Relaxed structures: CsBe2BO3F2

In CsBe2BO3F2, one B atom in 4 was replaced by Si or Ge. All runs used one cell of 36 atoms, in which the atoms and the lattice relaxed.

Si substituting for B in CsBe2BO3F2 (R32), 1 in 4, spin-polarized, relaxed in PBE (Quantum ESPRESSO):
{"group": "R3", "cell": {"a": 9.071, "c": 21.83}, "sites": [["B", "9b", 0.1635, 0.8296, 0.3309], ["Be", "3a", 0, 0, 0.3045], ["Be", "3a", 0, 0, 0.6893], ["Be", "9b", 0.0018, 0.4981, 0.3075], ["Be", "9b", 0.1726, 0.3489, 0.0259], ["Cs", "3a", 0, 0, 0.5077], ["Cs", "9b", 0.0019, 0.5008, 0.499], ["F", "3a", 0, 0, 0.2337], ["F", "3a", 0, 0, 0.7602], ["F", "9b", 0.1691, 0.3426, 0.5703], ["F", "9b", 0.1741, 0.8162, 0.0966], ["O", "9b", 0.0001, 0.6557, 0.9989], ["O", "9b", 0.0013, 0.171, 0.005], ["O", "9b", 0.0188, 0.1801, 0.3304], ["O", "9b", 0.1713, 0.4869, 0.3298], ["Si", "3a", 0, 0, 0.03]]}

Ge substituting for B in CsBe2BO3F2 (R32), 1 in 4, spin-polarized, relaxed in PBE (Quantum ESPRESSO):
36
Lattice="-0.0001 5.2718 7.2305 4.5654 2.6353 -7.2302 -4.5645 2.6349 -7.2297" pbc="T T T"
O -1.458 5.359 -10.834
Be 0.079 5.36 -10.299
Ge -2.292 3.954 -10.125
F 0.092 5.276 -8.747
Cs 0.029 2.608 -7.154
Cs 4.507 2.618 -7.156
Cs -2.283 6.637 -7.155
Cs 2.276 6.591 -7.208
F -2.294 3.952 -5.742
F 2.272 3.989 -5.736
F 0.027 7.893 -5.74
Be -2.293 3.956 -4.196
Be 2.3 4.014 -4.188
Be 0.026 7.857 -4.193
O 3.187 5.33 -3.669
O 0.721 6.432 -3.668
O 2.908 8.017 -3.666
O 0.641 1.345 -3.61
O -1.669 2.533 -3.623
O 0.702 4.039 -3.64
O -3.839 4.128 -3.626
O -1.372 5.21 -3.631
B 0.018 5.239 -3.645
O -1.5 7.804 -3.622
O 0.845 9.229 -3.64
B 2.227 9.222 -3.642
Be -0.129 2.672 -3.071
Be -2.261 6.474 -3.075
Be 2.272 6.593 -3.098
F -0.06 2.722 -1.518
F -2.332 6.51 -1.522
F 2.271 6.591 -1.548
F -0.039 5.255 1.495
Be -0.074 5.27 3.042
B 0.006 2.682 3.587
O 0.703 3.875 3.592
